Relaxed structures: HfZr2TiO8

One point defect at a time was put into HfZr2TiO8: Zr interstitial; Li interstitial. The perfect cell has 24 atoms. Its lattice was held, and the atoms relaxed.

HfZr2TiO8 (P-42m), relaxed in r2SCAN (VASP):
{"group": "P-42m", "cell": {"a": 5.071, "c": 5.048}, "sites": [["Hf", "1c", 0, 0, 0.5], ["O", "4n", 0.2053, 0.2053, 0.2109], ["O", "4n", 0.2883, 0.2883, 0.7136], ["Ti", "1b", 0.5, 0.5, 0.5], ["Zr", "2e", 0, 0.5, 0]]}

A neutral Zr interstitial in HfZr2TiO8 (P-42m), 24-atom cell, relaxed in r2SCAN (VASP):
{"group": "I-4m2", "cell": {"a": 7.172, "c": 10.097}, "sites": [["Hf", "2c", 0, 0.5, 0.25], ["Hf", "2d", 0, 0.5, 0.75], ["O", "8i", 0, 0.2236, 0.3506], ["O", "8i", 0, 0.2274, 0.8543], ["O", "8i", 0, 0.2797, 0.1103], ["O", "8i", 0, 0.2857, 0.6015], ["Ti", "4e", 0, 0, 0.2387], ["Zr", "2b", 0, 0, 0.5], ["Zr", "8g", 0.2358, 0.2358, 0]]}

A neutral Zr interstitial in HfZr2TiO8 (P-42m), 24-atom cell, relaxed in PBEsol (Quantum ESPRESSO):
{"group": "I-4m2", "cell": {"a": 7.135, "c": 10.093}, "sites": [["Hf", "2c", 0, 0.5, 0.25], ["Hf", "2d", 0, 0.5, 0.75], ["O", "8i", 0, 0.2236, 0.8515], ["O", "8i", 0, 0.2284, 0.3544], ["O", "8i", 0, 0.277, 0.6112], ["O", "8i", 0, 0.2838, 0.1009], ["Ti", "4e", 0, 0, 0.2616], ["Zr", "2a", 0, 0, 0], ["Zr", "8g", 0.2352, 0.2352, 0.5]]}

A neutral Li interstitial in HfZr2TiO8 (P-42m), 24-atom cell, spin-polarized, relaxed in r2SCAN (VASP):
{"group": "F222", "cell": {"a": 10.097, "b": 10.143, "c": 10.143}, "sites": [["Hf", "8h", 0.25, 0.25, 0.5065], ["Li", "4c", 0.25, 0.25, 0.25], ["O", "16k", 0.1042, 0.1409, 0.3989], ["O", "16k", 0.1069, 0.1342, 0.8963], ["O", "16k", 0.1457, 0.1212, 0.646], ["O", "16k", 0.1495, 0.1238, 0.1503], ["Ti", "8i", 0.25, 0.0056, 0.75], ["Zr", "4a", 0, 0, 0], ["Zr", "4b", 0, 0, 0.5], ["Zr", "8j", 0.007, 0.25, 0.75]]}

A neutral Li interstitial in HfZr2TiO8 (P-42m), 24-atom cell, spin-polarized, relaxed in PBEsol (Quantum ESPRESSO):
{"group": "F222", "cell": {"a": 10.09, "b": 10.09, "c": 10.093}, "sites": [["Hf", "8f", 0, 0.2435, 0], ["Li", "4b", 0, 0, 0.5], ["O", "16k", 0.1094, 0.1474, 0.6472], ["O", "16k", 0.1164, 0.1447, 0.1443], ["O", "16k", 0.1263, 0.101, 0.4008], ["O", "16k", 0.1292, 0.105, 0.8965], ["Ti", "8e", 0.2443, 0, 0], ["Zr", "4c", 0.25, 0.25, 0.25], ["Zr", "4d", 0.25, 0.25, 0.75], ["Zr", "8g", 0, 0, 0.2434]]}
